Relaxed structures: La5InSe4

Films of La5InSe4 were cut with (100) or (110) faces. Each has the bulk's composition, and bare surfaces. Indices refer to the conventional cell of the ordered crystal (I4/m). The in-plane lattice was held at the bulk's, and all atoms relaxed.

The (100) surface of La5InSe4 (I4/m), 9.7 Å film, relaxed in r2SCAN:
20
Lattice="9.8419 0 0 0 6.198 0 0 0 21.7186" pbc="T T F"
Se 8.942 0 6.423
La 8.924 3.099 6.744
Se 1.9 3.099 7.442
La 1.838 0 7.598
In 4.98 0 8.11
La 4.819 3.099 8.488
La 7.921 0 9.392
Se 7.847 3.099 9.432
Se 1.004 0 10.417
La 0.934 3.099 10.411
La 3.987 0 11.307
Se 3.916 3.099 11.302
Se 6.916 0 12.287
La 6.842 3.099 12.327
La 0.102 0 13.231
In 9.783 3.099 13.608
La 3.083 3.099 14.12
Se 3.021 0 14.277
La 5.839 0 14.974
Se 5.821 3.099 15.295

The (100) surface of La5InSe4 (I4/m), 9.7 Å film, relaxed in PBEsol:
20
Lattice="9.6808 0 0 0 6.0994 0 0 0 21.7186" pbc="T T F"
Se 8.749 0 6.483
La 8.786 3.05 6.802
Se 1.904 3.05 7.473
La 1.777 0 7.645
In 4.909 0 8.14
La 4.754 3.05 8.535
La 7.828 0 9.441
Se 7.709 3.05 9.452
Se 1.003 0 10.433
La 0.922 3.05 10.38
La 3.919 0 11.338
Se 3.837 3.05 11.286
Se 6.812 0 12.267
La 6.693 3.05 12.277
La 0.086 0 13.184
In 9.612 3.05 13.579
La 3.063 3.05 14.073
Se 2.936 0 14.246
La 5.735 0 14.916
Se 5.772 3.05 15.235

The (110) surface of La5InSe4 (I4/m), 13.7 Å film, relaxed in r2SCAN:
20
Lattice="6.198 0 0 -3.099 6.9593 0 0 0 25.4828" pbc="T T F"
Se 3.099 1.532 6.395
La 0 1.619 6.595
Se 0 4.198 7.878
La 3.099 4.026 8.04
In 0 0.01 9.176
La 3.099 0.01 9.198
La 0 2.826 10.705
Se 3.099 2.788 10.718
Se 0 5.593 12.031
La 3.099 5.578 12.082
La 3.099 1.382 13.401
Se 0 1.366 13.451
La 0 4.134 14.778
Se 3.099 4.171 14.765
In 0 6.95 16.307
La 3.099 6.949 16.285
La 3.099 2.933 17.443
Se 0 2.762 17.605
La 0 5.34 18.887
Se 3.099 5.427 19.087

The (110) surface of La5InSe4 (I4/m), 13.7 Å film, relaxed in PBEsol:
20
Lattice="6.0994 0 0 -3.0497 6.8453 0 0 0 25.4828" pbc="T T F"
Se 3.05 1.463 6.486
La 0 1.596 6.665
Se 0 4.14 7.94
La 3.05 3.938 8.088
In 0 0.005 9.239
La 3.05 0.01 9.271
Se 3.05 2.741 10.732
La 0 2.804 10.745
Se 0 5.511 12.045
La 3.05 5.466 12.117
Se 0 1.335 13.438
La 3.05 1.379 13.366
La 0 4.041 14.738
Se 3.05 4.104 14.751
In 0 6.841 16.244
La 3.05 6.835 16.212
La 3.05 2.907 17.395
Se 0 2.705 17.543
La 0 5.25 18.818
Se 3.05 5.383 18.997
